Relaxed structures: Ta2Si

In Ta2Si, one Ta atom in 16 (10-fold site) was replaced by Ti, Co or Ru. All runs used one cell of 24 atoms, in which the atoms and the lattice relaxed.

Ta2Si (Pnma), relaxed in r2SCAN+rVV10 (our DFT code):
{"group": "Pnma", "cell": {"a": 6.717, "b": 3.477, "c": 8.281}, "sites": [["Si", "4c", 0.2475, 0.75, 0.3583], ["Ta", "4c", 0.0395, 0.25, 0.169], ["Ta", "4c", 0.1402, 0.25, 0.5629]]}

Ta2Si (Pnma), relaxed in HSE06 (our DFT code):
{"group": "Pnma", "cell": {"a": 6.716, "b": 3.491, "c": 8.289}, "sites": [["Si", "4c", 0.247, 0.75, 0.3579], ["Ta", "4c", 0.0392, 0.25, 0.1691], ["Ta", "4c", 0.1408, 0.25, 0.5623]]}

Ta2Si (Pnma), relaxed in rev-vdW-DF2 (CP2K):
{"group": "Pnma", "cell": {"a": 6.75, "b": 3.486, "c": 8.322}, "sites": [["Si", "4c", 0.2478, 0.75, 0.3583], ["Ta", "4c", 0.0397, 0.25, 0.1686], ["Ta", "4c", 0.1401, 0.25, 0.563]]}

Ti substituting for Ta (10-fold site) in Ta2Si (Pnma), 1 in 16, relaxed in r2SCAN (our DFT code):
24
Lattice="0 -6.9608 0 6.7185 -3.4804 -0.0075 -0.0092 3.4804 8.2856" pbc="T T T"
Ti 4.285 -6.091 0.521
Ta 4.298 -2.61 0.516
Si 1.706 -6.091 1.168
Si 1.687 -2.61 1.157
Ta 6.451 -7.834 1.393
Ta 6.451 -4.347 1.393
Ta 3.086 -4.352 2.73
Ta 3.086 -0.869 2.73
Si 5.052 -6.091 2.928
Si 5.05 -2.61 2.965
Ta 0.937 -2.61 3.615
Ta 0.935 0.87 3.617
Ta 5.765 -7.823 4.661
Ta 5.765 -4.358 4.661
Si 1.657 -4.351 5.313
Si 1.657 -0.87 5.313
Ta 3.621 -2.61 5.549
Ta 3.627 -6.091 5.551
Ta 0.255 -2.61 6.885
Ta 0.274 0.87 6.88
Si 5.015 -4.324 7.134
Si 5.015 -0.896 7.134
Ta 2.417 -4.343 7.762
Ta 2.417 -0.877 7.762

Ti substituting for Ta (10-fold site) in Ta2Si (Pnma), 1 in 16, relaxed in PBEsol (our DFT code):
24
Lattice="0 -6.9045 0 6.7071 -3.4523 -0.0084 -0.0103 3.4523 8.2563" pbc="T T T"
Ti 4.272 -6.041 0.522
Ta 4.287 -2.589 0.516
Si 1.704 -6.041 1.165
Si 1.684 -2.589 1.153
Ta 6.439 -7.771 1.381
Ta 6.439 -4.312 1.381
Ta 3.08 -4.316 2.726
Ta 3.08 -0.862 2.726
Si 5.041 -6.041 2.913
Si 5.04 -2.589 2.953
Ta 0.931 -2.589 3.599
Ta 0.928 0.863 3.601
Ta 5.758 -7.759 4.647
Ta 5.758 -4.324 4.647
Si 1.655 -4.315 5.295
Si 1.655 -0.863 5.295
Ta 3.622 -6.041 5.527
Ta 3.615 -2.589 5.522
Ta 0.253 -2.589 6.866
Ta 0.276 0.863 6.86
Si 5.007 -4.286 7.109
Si 5.007 -0.893 7.109
Ta 2.416 -4.308 7.731
Ta 2.416 -0.871 7.731

Ti substituting for Ta (10-fold site) in Ta2Si (Pnma), 1 in 16, relaxed in r2SCAN+rVV10 (our DFT code):
24
Lattice="0 -6.9418 0 6.706 -3.4709 -0.0076 -0.0093 3.4709 8.2676" pbc="T T T"
Ti 4.276 -6.074 0.521
Ta 4.29 -2.603 0.515
Si 1.702 -6.074 1.165
Si 1.683 -2.603 1.154
Ta 6.438 -7.812 1.389
Ta 6.438 -4.336 1.389
Ta 3.08 -4.34 2.725
Ta 3.08 -0.867 2.725
Si 5.041 -6.074 2.922
Si 5.039 -2.603 2.959
Ta 0.935 -2.603 3.606
Ta 0.932 0.868 3.608
Ta 5.755 -7.802 4.651
Ta 5.755 -4.347 4.651
Si 1.655 -4.339 5.301
Si 1.655 -0.868 5.301
Ta 3.621 -6.074 5.538
Ta 3.615 -2.603 5.535
Ta 0.254 -2.603 6.871
Ta 0.275 0.868 6.866
Si 5.007 -4.312 7.119
Si 5.007 -0.895 7.119
Ta 2.413 -4.331 7.744
Ta 2.413 -0.875 7.744

Ti substituting for Ta (10-fold site) in Ta2Si (Pnma), 1 in 16, relaxed in HSE06 (our DFT code):
24
Lattice="0 -6.9701 0 6.7039 -3.4851 -0.0082 -0.01 3.4851 8.2738" pbc="T T T"
Ti 4.281 -6.099 0.518
Ta 4.292 -2.614 0.512
Si 1.706 -6.099 1.168
Si 1.686 -2.614 1.156
Ta 6.436 -7.843 1.391
Ta 6.436 -4.355 1.391
Ta 3.08 -4.358 2.723
Ta 3.08 -0.869 2.723
Si 5.043 -6.099 2.921
Si 5.041 -2.614 2.958
Ta 0.938 -2.614 3.613
Ta 0.936 0.871 3.615
Ta 5.749 -7.833 4.651
Ta 5.749 -4.365 4.651
Si 1.65 -4.357 5.308
Si 1.65 -0.871 5.308
Ta 3.618 -6.099 5.544
Ta 3.611 -2.614 5.541
Ta 0.252 -2.614 6.874
Ta 0.272 0.871 6.869
Si 5.001 -4.329 7.123
Si 5.001 -0.899 7.123
Ta 2.409 -4.347 7.754
Ta 2.409 -0.88 7.754

Co substituting for Ta (10-fold site) in Ta2Si (Pnma), 1 in 16, spin-polarized, relaxed in r2SCAN (our DFT code):
24
Lattice="0 -6.9488 0 6.7196 -3.4744 -0.0221 -0.0271 3.4744 8.1948" pbc="T T T"
Co 4.353 -6.08 0.473
Ta 4.299 -2.606 0.499
Si 1.685 -2.606 1.115
Si 1.714 -6.08 1.16
Ta 6.45 -7.824 1.333
Ta 6.45 -4.336 1.333
Ta 3.065 -4.339 2.704
Ta 3.065 -0.872 2.704
Si 5.029 -6.08 2.796
Si 5.038 -2.606 2.918
Ta 0.906 -2.606 3.562
Ta 0.916 0.869 3.575
Ta 5.73 -7.792 4.595
Ta 5.73 -4.368 4.595
Si 1.631 -4.344 5.259
Si 1.631 -0.867 5.259
Ta 3.619 -6.08 5.511
Ta 3.588 -2.606 5.474
Ta 0.225 -2.606 6.834
Ta 0.296 0.869 6.827
Si 5.01 -4.269 7.088
Si 5.01 -0.943 7.088
Ta 2.435 -4.31 7.684
Ta 2.435 -0.902 7.684

Co substituting for Ta (10-fold site) in Ta2Si (Pnma), 1 in 16, spin-polarized, relaxed in PBEsol (our DFT code):
24
Lattice="0 -6.8723 0 6.7229 -3.4362 -0.0208 -0.0256 3.4362 8.1579" pbc="T T T"
Co 4.382 -6.013 0.467
Ta 4.3 -2.577 0.507
Si 1.691 -2.577 1.114
Si 1.744 -6.013 1.156
Ta 6.467 -7.751 1.324
Ta 6.467 -4.276 1.324
Si 5.025 -6.013 2.748
Ta 3.063 -4.29 2.7
Ta 3.063 -0.864 2.7
Si 5.037 -2.577 2.912
Ta 0.89 -2.577 3.54
Ta 0.902 0.859 3.555
Ta 5.731 -7.701 4.583
Ta 5.731 -4.325 4.583
Si 1.625 -4.297 5.234
Si 1.625 -0.858 5.234
Ta 3.574 -2.577 5.417
Ta 3.621 -6.013 5.498
Ta 0.22 -2.577 6.82
Ta 0.305 0.859 6.81
Si 5.009 -4.201 7.07
Si 5.009 -0.953 7.07
Ta 2.442 -4.265 7.64
Ta 2.442 -0.89 7.64

Co substituting for Ta (10-fold site) in Ta2Si (Pnma), 1 in 16, spin-polarized, relaxed in r2SCAN+rVV10 (our DFT code):
24
Lattice="0 -6.9291 0 6.7064 -3.4646 -0.0216 -0.0265 3.4646 8.1763" pbc="T T T"
Co 4.344 -6.063 0.473
Ta 4.291 -2.598 0.498
Si 1.682 -2.598 1.112
Si 1.71 -6.063 1.157
Ta 6.437 -7.802 1.331
Ta 6.437 -4.324 1.331
Ta 3.058 -4.328 2.698
Ta 3.058 -0.869 2.698
Si 5.018 -6.063 2.79
Si 5.027 -2.598 2.912
Ta 0.904 -2.598 3.553
Ta 0.913 0.866 3.567
Ta 5.72 -7.77 4.586
Ta 5.72 -4.356 4.586
Si 1.629 -4.332 5.247
Si 1.629 -0.865 5.247
Ta 3.613 -6.063 5.498
Ta 3.581 -2.598 5.461
Ta 0.226 -2.598 6.819
Ta 0.296 0.866 6.813
Si 5.001 -4.255 7.073
Si 5.001 -0.942 7.073
Ta 2.432 -4.297 7.666
Ta 2.432 -0.9 7.666

Co substituting for Ta (10-fold site) in Ta2Si (Pnma), 1 in 16, spin-polarized, relaxed in HSE06 (our DFT code):
24
Lattice="0 -6.9668 0 6.7051 -3.4834 -0.0191 -0.0234 3.4834 8.1989" pbc="T T T"
Co 4.329 -6.096 0.492
Ta 4.293 -2.613 0.496
Si 1.679 -2.613 1.112
Si 1.691 -6.096 1.158
Ta 6.428 -7.839 1.342
Ta 6.428 -4.353 1.342
Ta 3.058 -4.35 2.701
Ta 3.058 -0.876 2.701
Si 5.03 -6.096 2.84
Si 5.032 -2.613 2.917
Ta 0.917 -2.613 3.568
Ta 0.924 0.871 3.577
Ta 5.726 -7.82 4.6
Ta 5.726 -4.372 4.6
Si 1.634 -4.358 5.262
Si 1.634 -0.867 5.262
Ta 3.619 -6.096 5.507
Ta 3.58 -2.613 5.484
Ta 0.235 -2.613 6.83
Ta 0.303 0.871 6.82
Si 4.999 -4.291 7.083
Si 4.999 -0.934 7.083
Ta 2.428 -4.322 7.691
Ta 2.428 -0.903 7.691

Ru substituting for Ta (10-fold site) in Ta2Si (Pnma), 1 in 16, relaxed in r2SCAN (our DFT code):
24
Lattice="0 -6.94 0 6.7467 -3.47 -0.0106 -0.0131 3.47 8.2166" pbc="T T T"
Ru 4.37 -6.073 0.444
Ta 4.32 -2.603 0.52
Si 1.763 -6.073 1.166
Si 1.708 -2.603 1.152
Ta 6.518 -7.84 1.365
Ta 6.518 -4.305 1.365
Ta 3.086 -4.329 2.734
Ta 3.086 -0.876 2.734
Si 5.053 -6.073 2.81
Si 5.063 -2.603 2.94
Ta 0.904 -2.603 3.579
Ta 0.919 0.868 3.586
Ta 5.756 -7.785 4.61
Ta 5.756 -4.36 4.61
Si 1.637 -4.339 5.27
Si 1.637 -0.866 5.27
Ta 3.631 -6.073 5.537
Ta 3.604 -2.603 5.479
Ta 0.24 -2.603 6.871
Ta 0.291 0.868 6.874
Si 5.04 -4.296 7.084
Si 5.04 -0.909 7.084
Ta 2.431 -4.336 7.694
Ta 2.431 -0.869 7.694

Ru substituting for Ta (10-fold site) in Ta2Si (Pnma), 1 in 16, relaxed in PBEsol (our DFT code):
24
Lattice="0 -6.8744 0 6.7429 -3.4372 -0.0089 -0.0109 3.4372 8.1923" pbc="T T T"
Ru 4.365 -6.015 0.459
Ta 4.316 -2.578 0.522
Si 1.708 -2.578 1.15
Si 1.766 -6.015 1.164
Ta 6.515 -7.766 1.355
Ta 6.515 -4.265 1.355
Ta 3.082 -4.288 2.733
Ta 3.082 -0.867 2.733
Si 5.053 -6.015 2.806
Si 5.06 -2.578 2.933
Ta 0.901 -2.578 3.565
Ta 0.915 0.859 3.571
Ta 5.759 -7.713 4.603
Ta 5.759 -4.318 4.603
Si 1.635 -4.298 5.256
Si 1.635 -0.857 5.256
Ta 3.628 -6.015 5.515
Ta 3.596 -2.578 5.451
Ta 0.244 -2.578 6.855
Ta 0.296 0.859 6.861
Si 5.038 -4.251 7.061
Si 5.038 -0.904 7.061
Ta 2.437 -4.295 7.666
Ta 2.437 -0.861 7.666

Ru substituting for Ta (10-fold site) in Ta2Si (Pnma), 1 in 16, relaxed in r2SCAN+rVV10 (our DFT code):
24
Lattice="0 -6.9196 0 6.734 -3.4598 -0.0099 -0.0122 3.4598 8.1994" pbc="T T T"
Ru 4.361 -6.055 0.446
Ta 4.312 -2.595 0.52
Si 1.704 -2.595 1.149
Si 1.759 -6.055 1.163
Ta 6.505 -7.816 1.362
Ta 6.505 -4.293 1.362
Ta 3.08 -4.317 2.729
Ta 3.08 -0.873 2.729
Si 5.043 -6.055 2.807
Si 5.054 -2.595 2.935
Ta 0.902 -2.595 3.571
Ta 0.917 0.865 3.577
Ta 5.747 -7.763 4.602
Ta 5.747 -4.347 4.602
Si 1.635 -4.326 5.258
Si 1.635 -0.863 5.258
Ta 3.625 -6.055 5.524
Ta 3.598 -2.595 5.467
Ta 0.242 -2.595 6.857
Ta 0.291 0.865 6.861
Si 5.032 -4.283 7.07
Si 5.032 -0.907 7.07
Ta 2.429 -4.323 7.677
Ta 2.429 -0.866 7.677

Ru substituting for Ta (10-fold site) in Ta2Si (Pnma), 1 in 16, relaxed in HSE06 (our DFT code):
24
Lattice="0 -6.9458 0 6.7336 -3.4729 -0.0138 -0.0169 3.4729 8.2045" pbc="T T T"
Ru 4.367 -6.078 0.429
Ta 4.314 -2.605 0.514
Si 1.708 -2.605 1.15
Si 1.759 -6.078 1.167
Ta 6.505 -7.847 1.362
Ta 6.505 -4.308 1.362
Ta 3.08 -4.334 2.726
Ta 3.08 -0.875 2.726
Si 5.042 -6.078 2.794
Si 5.054 -2.605 2.931
Ta 0.901 -2.605 3.575
Ta 0.916 0.868 3.582
Ta 5.739 -7.789 4.596
Ta 5.739 -4.366 4.596
Si 1.628 -4.343 5.263
Si 1.628 -0.867 5.263
Ta 3.621 -6.078 5.534
Ta 3.596 -2.605 5.47
Ta 0.232 -2.605 6.867
Ta 0.29 0.868 6.868
Si 5.026 -4.297 7.07
Si 5.026 -0.913 7.07
Ta 2.422 -4.338 7.686
Ta 2.422 -0.872 7.686

Ru substituting for Ta (10-fold site) in Ta2Si (Pnma), 1 in 16, relaxed in rev-vdW-DF2 (CP2K):
24
Lattice="0 -6.939 0 6.7694 -3.4695 -0.01 -0.0123 3.4695 8.24" pbc="T T T"
Ru 4.384 -6.072 0.453
Ta 4.335 -2.602 0.522
Si 1.766 -6.072 1.171
Si 1.711 -2.602 1.154
Ta 6.538 -7.838 1.362
Ta 6.538 -4.305 1.362
Ta 3.092 -4.33 2.749
Ta 3.092 -0.874 2.749
Si 5.07 -6.072 2.824
Si 5.076 -2.602 2.949
Ta 0.906 -2.602 3.588
Ta 0.919 0.867 3.595
Ta 5.779 -7.785 4.627
Ta 5.779 -4.359 4.627
Si 1.644 -4.339 5.286
Si 1.644 -0.865 5.286
Ta 3.644 -6.072 5.546
Ta 3.614 -2.602 5.488
Ta 0.248 -2.602 6.894
Ta 0.297 0.867 6.897
Si 5.061 -4.298 7.102
Si 5.061 -0.906 7.102
Ta 2.444 -4.334 7.715
Ta 2.444 -0.871 7.715
